Relaxed structures: Cu3Al

Films of Cu3Al with (110) faces were cut to different thicknesses. Each has the bulk's composition, and bare surfaces. The in-plane lattice was held at the bulk's, and all atoms relaxed.

The (110) surface of Cu3Al (Fm-3m), 4.1 Å film, relaxed in PBE:
8
Lattice="4.1396 0 0 0 5.8542 0 0 0 15.0698" pbc="T T F"
Cu 0 1.449 6.384
Cu 0 4.405 6.384
Cu 2.07 0 6.605
Al 2.07 2.927 6.603
Al 0 0 8.466
Cu 0 2.927 8.465
Cu 2.07 1.478 8.685
Cu 2.07 4.376 8.685

The (110) surface of Cu3Al (Fm-3m), 6.2 Å film, relaxed in PBE:
12
Lattice="4.1396 0 0 0 5.8542 0 0 0 17.1396" pbc="T T F"
Al 2.07 2.927 6.379
Cu 0 1.485 6.51
Cu 0 4.369 6.51
Cu 2.07 0 6.61
Al 0 0 8.57
Cu 2.07 1.553 8.57
Cu 0 2.927 8.57
Cu 2.07 4.301 8.57
Cu 2.07 0 10.529
Cu 0 1.485 10.63
Cu 0 4.369 10.63
Al 2.07 2.927 10.761

The (110) surface of Cu3Al (Fm-3m), 8.3 Å film, relaxed in PBE:
16
Lattice="4.1396 0 0 0 5.8542 0 0 0 19.2093" pbc="T T F"
Al 2.07 2.927 6.215
Cu 2.07 0 6.531
Cu 0 1.595 6.625
Cu 0 4.259 6.625
Cu 2.07 1.586 8.415
Cu 2.07 4.269 8.415
Al 0 0 8.576
Cu 0 2.927 8.864
Cu 2.07 0 10.345
Al 2.07 2.927 10.634
Cu 0 1.341 10.794
Cu 0 4.513 10.794
Cu 2.07 1.332 12.584
Cu 2.07 4.523 12.584
Cu 0 2.927 12.679
Al 0 0 12.995
